Relaxed structures: HfTiAuCu

Films of HfTiAuCu with (110) faces were cut to different thicknesses. Each has the bulk's composition, and bare surfaces. The in-plane lattice was held at the bulk's, and all atoms relaxed.

The (110) surface of HfTiAuCu (P4mm), 4.6 Å film, relaxed in r2SCAN:
8
Lattice="6.1353 0 0 0 4.6696 0 0 0 15.3166" pbc="T T F"
Au 2.933 2.335 6.392
Cu 1.46 0 6.483
Hf 0.073 2.335 6.617
Ti 4.272 0 6.68
Ti 4.272 2.335 8.636
Hf 0.073 0 8.699
Cu 1.46 2.335 8.833
Au 2.933 0 8.925

The (110) surface of HfTiAuCu (P4mm), 4.6 Å film, relaxed in PBEsol:
8
Lattice="6.0944 0 0 0 4.6332 0 0 0 15.3166" pbc="T T F"
Au 2.911 2.317 6.421
Cu 1.454 0 6.491
Hf 0.06 2.317 6.625
Ti 4.254 0 6.668
Ti 4.254 2.317 8.649
Hf 0.06 0 8.692
Cu 1.454 2.317 8.825
Au 2.911 0 8.896

The (110) surface of HfTiAuCu (P4mm), 6.9 Å film, relaxed in r2SCAN:
12
Lattice="6.1353 0 0 0 4.6696 0 0 0 17.6331" pbc="T T F"
Cu 1.438 0 6.494
Au 2.958 2.335 6.461
Ti 4.262 0 6.6
Hf 0.078 2.335 6.566
Hf 0 0 8.817
Au 2.886 0 8.817
Cu 1.487 2.335 8.817
Ti 4.371 2.335 8.817
Ti 4.262 0 11.033
Cu 1.438 0 11.139
Hf 0.078 2.335 11.067
Au 2.958 2.335 11.172

The (110) surface of HfTiAuCu (P4mm), 6.9 Å film, relaxed in PBEsol:
12
Lattice="6.0944 0 0 0 4.6332 0 0 0 17.6331" pbc="T T F"
Cu 1.433 0 6.511
Au 2.934 2.317 6.491
Ti 4.247 0 6.604
Hf 0.065 2.317 6.582
Au 2.869 0 8.817
Hf 6.088 0 8.817
Cu 1.479 2.317 8.817
Ti 4.34 2.317 8.817
Ti 4.247 0 11.029
Cu 1.433 0 11.122
Hf 0.065 2.317 11.052
Au 2.934 2.317 11.142

The (110) surface of HfTiAuCu (P4mm), 9.3 Å film, relaxed in r2SCAN:
16
Lattice="6.1353 0 0 0 4.6696 0 0 0 19.9497" pbc="T T F"
Au 2.963 2.335 6.446
Cu 1.45 0 6.502
Hf 0.074 2.335 6.543
Ti 4.243 0 6.619
Hf 0.004 0 8.772
Cu 1.459 2.335 8.783
Ti 4.38 2.335 8.787
Au 2.902 0 8.875
Au 2.902 2.335 11.075
Cu 1.459 0 11.166
Ti 4.38 0 11.163
Hf 0.004 2.335 11.177
Ti 4.243 2.335 13.33
Hf 0.074 0 13.406
Cu 1.45 2.335 13.448
Au 2.963 0 13.504

The (110) surface of HfTiAuCu (P4mm), 9.3 Å film, relaxed in PBEsol:
16
Lattice="6.0944 0 0 0 4.6332 0 0 0 19.9497" pbc="T T F"
Cu 1.447 0 6.527
Au 2.938 2.317 6.487
Ti 4.23 0 6.628
Hf 0.064 2.317 6.572
Hf 6.091 0 8.782
Cu 1.451 2.317 8.8
Ti 4.35 2.317 8.796
Au 2.884 0 8.878
Cu 1.451 0 11.149
Au 2.884 2.317 11.072
Ti 4.35 0 11.154
Hf 6.091 2.317 11.168
Ti 4.23 2.317 13.322
Hf 0.064 0 13.378
Cu 1.447 2.317 13.423
Au 2.938 0 13.462

The (110) surface of HfTiAuCu (P4mm), 11.6 Å film, relaxed in r2SCAN:
20
Lattice="6.1353 0 0 0 4.6696 0 0 0 22.2662" pbc="T T F"
Au 2.963 2.335 6.424
Cu 1.454 0 6.48
Ti 4.247 0 6.603
Hf 0.079 2.335 6.556
Au 2.896 0 8.846
Hf 6.133 0 8.769
Cu 1.481 2.335 8.799
Ti 4.361 2.335 8.786
Cu 1.456 0 11.133
Ti 4.357 0 11.133
Hf 0.01 2.335 11.133
Au 2.909 2.335 11.133
Au 2.896 0 13.42
Hf 6.133 0 13.498
Cu 1.481 2.335 13.468
Ti 4.361 2.335 13.481
Ti 4.247 0 15.663
Hf 0.079 2.335 15.71
Cu 1.454 0 15.786
Au 2.963 2.335 15.842

The (110) surface of HfTiAuCu (P4mm), 11.6 Å film, relaxed in PBEsol:
20
Lattice="6.0944 0 0 0 4.6332 0 0 0 22.2662" pbc="T T F"
Cu 1.449 0 6.517
Au 2.937 2.317 6.478
Ti 4.234 0 6.619
Hf 0.066 2.317 6.589
Hf 6.087 0 8.788
Cu 1.473 2.317 8.819
Ti 4.332 2.317 8.805
Au 2.879 0 8.862
Cu 1.449 0 11.133
Ti 4.332 0 11.133
Hf 0.004 2.317 11.133
Au 2.888 2.317 11.133
Au 2.879 0 13.404
Cu 1.473 2.317 13.447
Hf 6.087 0 13.479
Ti 4.332 2.317 13.461
Ti 4.234 0 15.647
Cu 1.449 0 15.749
Hf 0.066 2.317 15.678
Au 2.937 2.317 15.789
